CrTl (Fd-3m)

This crystal was derived from CrAl (Fd-3m) by replacing Al by Tl.

We optimised the atoms and lattice with plane-wave r2SCAN in our DFT code, keeping the symmetry. For comparison we relaxed it with the hybrid HSE06 (our DFT code), PBEsol (our DFT code) and the machine-learned potential SevenNet-0.

Computing times, on virtual CPUs of a shared AMD EPYC server
Method | k-points | One run
r2SCAN (our DFT code) | 10×10×10 | 51 s on 1 CPU
r2SCAN (GPAW) | 10×10×10 | not given
PBEsol (our DFT code) | 10×10×10 | 24 s on 1 CPU
r2SCAN+SOC (VASP) | 10×10×10 | not given
r2SCAN+rVV10 (our DFT code) | 10×10×10 | 60 s on 2 CPUs
mBEEF (VASP) | 10×10×10 | not given
HSE06 (our DFT code) | 10×10×10 | 41 s on 16 CPUs
HISS (our DFT code) | 10×10×10 | 39 s on 16 CPUs
SevenNet-0 | n/a | under 1 s on 1 CPU
PBEsol+DMFT (w2dynamics) | 14×14×14 | not given
One run is the wall time to compute the 4-atom cell from scratch, at fixed geometry with those k-points, plus any analysis of its bands, orbitals and charges, which differs between methods. DMFT's k-points and times are for primitive cells, which can have fewer atoms, and one run covers its bands and all the iterations of its loop.

A machine-learned potential finds that this structure, once disturbed, distorts and gains at least 141 meV per atom. r2SCAN tends to overstate a metal's moments. The Fermi velocity is from interpolated bands, which at times puts it 10 to 20% too low. HSE06 tends to make a metal's bands too wide and its moments too large, so a GGA is often nearer to measurement. The density of states is a broadened average over interpolated bands, and can be 20% or more from the value at the Fermi level itself. Bulk CrTl was computed with one antiparallel order, which can lower its symmetry. At its relaxed geometry under PBEsol, the parallel order ends about 350 meV per magnetic atom higher, and no other order was tried.

{"space_group": "Fd-3m (No. 227, origin choice 1)", "abc_angstrom": [7.028, 7.028, 7.028], "angles": [90, 90, 90], "sites": [["Tl", "8b", 0, 0, 0.5], ["Cr", "8a", 0, 0, 0]]}

At 0 K, PBEsol finds it unstable against strain. In r2SCAN it is unstable against its elements.

Property | Method and value
Formation energy (eV/atom) | r2SCAN gives 0.488, HSE06 gives 0.272, PBEsol gives 0.808, SevenNet-0 gives 0.803
Volume per atom (Å³) | r2SCAN gives 21.70, HSE06 gives 22.27, PBEsol gives 20.10, SevenNet-0 gives 21.83
Density of states at E_F (states/eV per atom) | r2SCAN gives 0.46, HSE06 gives 0.37, PBEsol gives 0.58
Highest phonon at Γ (cm⁻¹) | HSE06 gives 106, PBEsol gives 111, SevenNet-0 gives 94
Mean Fermi velocity (10⁵ m/s) | r2SCAN gives 7.7, PBEsol gives 6.2

It has no band gap in r2SCAN. It has none in HSE06 or HISS either. Dynamical mean-field theory (PBEsol+DMFT in w2dynamics; U = 4.5 eV and J = 0.7 eV on Cr d) describes the paramagnet at 600 K. Such results depend on U and J. The paramagnet is a bad metal, in which d electrons of Cr scatter too strongly to form quasiparticles, so it has no mass enhancement. It has unscreened d moments of up to 4.6 μB.